Relaxed structures: Mg2H2O3

A uniaxial stress strained Mg2H2O3 along [11-20]. Positive strain is tensile. Indices refer to the conventional cell of the ordered crystal (P-3m1). The atoms and the rest of the lattice relaxed, so that the only stress is the imposed one.

Mg2H2O3 (P-3m1), relaxed in HSE06+D3 (VASP):
{"group": "P-3m1", "cell": {"a": 3.037, "c": 7.297}, "sites": [["H", "2d", "1/3", "2/3", 0.5595], ["Mg", "2d", "1/3", "2/3", 0.1654], ["O", "1a", 0, 0, 0], ["O", "2d", "1/3", "2/3", 0.6907]]}

Mg2H2O3 (P-3m1), relaxed in LDA (Quantum ESPRESSO):
{"group": "P-3m1", "cell": {"a": 3.019, "c": 7.083}, "sites": [["H", "2d", "1/3", "2/3", 0.5437], ["Mg", "2d", "1/3", "2/3", 0.1692], ["O", "1a", 0, 0, 0], ["O", "2d", "1/3", "2/3", 0.6827]]}

Mg2H2O3 (P-3m1), relaxed in r2SCAN+D3(BJ)-ATM (our DFT code):
{"group": "P-3m1", "cell": {"a": 3.048, "c": 7.288}, "sites": [["H", "2d", "1/3", "2/3", 0.5586], ["Mg", "2d", "1/3", "2/3", 0.1661], ["O", "1a", 0, 0, 0], ["O", "2d", "1/3", "2/3", 0.69]]}

Mg2H2O3 (P-3m1), -1% uniaxial strain along [11-20], relaxed in HSE06+D3 (VASP):
{"group": "C2/m", "cell": {"a": 5.276, "b": 3.007, "c": 7.302, "beta": 90.27}, "sites": [["H", "4i", 0.165, 0.5, 0.5593], ["Mg", "4i", 0.1665, 0.5, 0.1655], ["O", "2a", 0, 0, 0], ["O", "4i", 0.1647, 0.5, 0.6903]]}

Mg2H2O3 (P-3m1), -1% uniaxial strain along [11-20], relaxed in rVV10 (VASP):
{"group": "C2/m", "cell": {"a": 5.363, "b": 3.056, "c": 7.365, "beta": 90.3}, "sites": [["H", "4i", 0.165, 0.5, 0.5579], ["Mg", "4i", 0.1662, 0.5, 0.1667], ["O", "2a", 0, 0, 0], ["O", "4i", 0.1648, 0.5, 0.6897]]}

Mg2H2O3 (P-3m1), -1% uniaxial strain along [11-20], relaxed in r2SCAN+D3(BJ) (our DFT code):
{"group": "C2/m", "cell": {"a": 5.287, "b": 3.013, "c": 7.257, "beta": 90.22}, "sites": [["H", "4i", 0.1653, 0.5, 0.5563], ["Mg", "4i", 0.1663, 0.5, 0.1667], ["O", "2a", 0, 0, 0], ["O", "4i", 0.1651, 0.5, 0.6882]]}

Mg2H2O3 (P-3m1), -1% uniaxial strain along [11-20], relaxed in r2SCAN+D3(BJ)-ATM (our DFT code):
{"group": "C2/m", "cell": {"a": 5.296, "b": 3.018, "c": 7.294, "beta": 90.23}, "sites": [["H", "4i", 0.1653, 0.5, 0.5585], ["Mg", "4i", 0.1662, 0.5, 0.1661], ["O", "2a", 0, 0, 0], ["O", "4i", 0.1651, 0.5, 0.6897]]}

Mg2H2O3 (P-3m1), -2% uniaxial strain along [11-20], relaxed in HSE06+D3 (VASP):
{"group": "C2/m", "cell": {"a": 5.293, "b": 2.977, "c": 7.312, "beta": 90.53}, "sites": [["H", "4i", 0.1635, 0.5, 0.5593], ["Mg", "4i", 0.1662, 0.5, 0.1655], ["O", "2a", 0, 0, 0], ["O", "4i", 0.1628, 0.5, 0.6901]]}

Mg2H2O3 (P-3m1), -2% uniaxial strain along [11-20], relaxed in rVV10 (VASP):
{"group": "C2/m", "cell": {"a": 5.38, "b": 3.025, "c": 7.372, "beta": 90.55}, "sites": [["H", "4i", 0.1637, 0.5, 0.5578], ["Mg", "4i", 0.1656, 0.5, 0.1668], ["O", "2a", 0, 0, 0], ["O", "4i", 0.1632, 0.5, 0.6894]]}

Mg2H2O3 (P-3m1), -2% uniaxial strain along [11-20], relaxed in r2SCAN+D3(BJ) (our DFT code):
{"group": "C2/m", "cell": {"a": 5.303, "b": 2.983, "c": 7.263, "beta": 90.44}, "sites": [["H", "4i", 0.164, 0.5, 0.5562], ["Mg", "4i", 0.1659, 0.5, 0.1668], ["O", "2a", 0, 0, 0], ["O", "4i", 0.1634, 0.5, 0.6879]]}

Mg2H2O3 (P-3m1), -2% uniaxial strain along [11-20], relaxed in r2SCAN+D3(BJ)-ATM (our DFT code):
{"group": "C2/m", "cell": {"a": 5.311, "b": 2.987, "c": 7.3, "beta": 90.45}, "sites": [["H", "4i", 0.164, 0.5, 0.5583], ["Mg", "4i", 0.1658, 0.5, 0.1661], ["O", "2a", 0, 0, 0], ["O", "4i", 0.1635, 0.5, 0.6894]]}

Mg2H2O3 (P-3m1), -3% uniaxial strain along [11-20], relaxed in HSE06+D3 (VASP):
{"group": "C2/m", "cell": {"a": 5.311, "b": 2.946, "c": 7.323, "beta": 90.69}, "sites": [["H", "4i", 0.1624, 0.5, 0.5594], ["Mg", "4i", 0.1655, 0.5, 0.1655], ["O", "2a", 0, 0, 0], ["O", "4i", 0.1617, 0.5, 0.69]]}

Mg2H2O3 (P-3m1), -3% uniaxial strain along [11-20], relaxed in rVV10 (VASP):
{"group": "C2/m", "cell": {"a": 5.397, "b": 2.994, "c": 7.379, "beta": 90.76}, "sites": [["H", "4i", 0.1625, 0.5, 0.5576], ["Mg", "4i", 0.1648, 0.5, 0.1668], ["O", "2a", 0, 0, 0], ["O", "4i", 0.162, 0.5, 0.6891]]}

Mg2H2O3 (P-3m1), -3% uniaxial strain along [11-20], relaxed in r2SCAN+D3(BJ) (our DFT code):
{"group": "C2/m", "cell": {"a": 5.318, "b": 2.953, "c": 7.27, "beta": 90.64}, "sites": [["H", "4i", 0.1627, 0.5, 0.556], ["Mg", "4i", 0.1654, 0.5, 0.1669], ["O", "2a", 0, 0, 0], ["O", "4i", 0.1619, 0.5, 0.6876]]}

Mg2H2O3 (P-3m1), -3% uniaxial strain along [11-20], relaxed in LDA (Quantum ESPRESSO):
{"group": "C2/m", "cell": {"a": 5.276, "b": 2.929, "c": 7.101, "beta": 90.55}, "sites": [["H", "4i", 0.1628, 0.5, 0.543], ["Mg", "4i", 0.1655, 0.5, 0.1695], ["O", "2a", 0, 0, 0], ["O", "4i", 0.1621, 0.5, 0.6815]]}

Mg2H2O3 (P-3m1), -3% uniaxial strain along [11-20], relaxed in r2SCAN+D3(BJ)-ATM (our DFT code):
{"group": "C2/m", "cell": {"a": 5.327, "b": 2.957, "c": 7.308, "beta": 90.66}, "sites": [["H", "4i", 0.1627, 0.5, 0.5582], ["Mg", "4i", 0.1653, 0.5, 0.1662], ["O", "2a", 0, 0, 0], ["O", "4i", 0.1619, 0.5, 0.6891]]}

Mg2H2O3 (P-3m1), -3% uniaxial strain along [11-20], relaxed in vdW-DF-cx (SIESTA):
{"group": "C2/m", "cell": {"a": 5.404, "b": 3.003, "c": 7.328, "beta": 90.59}, "sites": [["H", "4i", 0.1629, 0.5, 0.552], ["Mg", "4i", 0.166, 0.5, 0.1686], ["O", "2a", 0, 0, 0], ["O", "4i", 0.1615, 0.5, 0.6859]]}

Mg2H2O3 (P-3m1), -3% uniaxial strain along [11-20], other dimensions held, relaxed in HSE06+D3 (VASP):
{"group": "C2/m", "cell": {"a": 5.261, "b": 2.946, "c": 7.298, "beta": 90.0}, "sites": [["H", "4i", 0.1654, 0.5, 0.4426], ["Mg", "4i", 0.1644, 0.5, 0.8339], ["O", "2a", 0, 0, 0], ["O", "4i", 0.1658, 0.5, 0.3116]]}

Mg2H2O3 (P-3m1), -3% uniaxial strain along [11-20], other dimensions held, relaxed in rVV10 (VASP):
{"group": "C2/m", "cell": {"a": 5.346, "b": 2.994, "c": 7.358, "beta": 90.0}, "sites": [["H", "4i", 0.1659, 0.5, 0.444], ["Mg", "4i", 0.1638, 0.5, 0.8328], ["O", "2a", 0, 0, 0], ["O", "4i", 0.1663, 0.5, 0.3121]]}

Mg2H2O3 (P-3m1), -3% uniaxial strain along [11-20], other dimensions held, relaxed in r2SCAN+D3(BJ) (our DFT code):
{"group": "C2/m", "cell": {"a": 5.272, "b": 2.953, "c": 7.25, "beta": 90.0}, "sites": [["H", "4i", 0.1655, 0.5, 0.4455], ["Mg", "4i", 0.1644, 0.5, 0.8327], ["O", "2a", 0, 0, 0], ["O", "4i", 0.1657, 0.5, 0.3136]]}

Mg2H2O3 (P-3m1), -3% uniaxial strain along [11-20], other dimensions held, relaxed in r2SCAN+D3(BJ)-ATM (our DFT code):
{"group": "C2/m", "cell": {"a": 5.28, "b": 2.957, "c": 7.288, "beta": 90.0}, "sites": [["H", "4i", 0.1656, 0.5, 0.4434], ["Mg", "4i", 0.1643, 0.5, 0.8334], ["O", "2a", 0, 0, 0], ["O", "4i", 0.1659, 0.5, 0.3122]]}
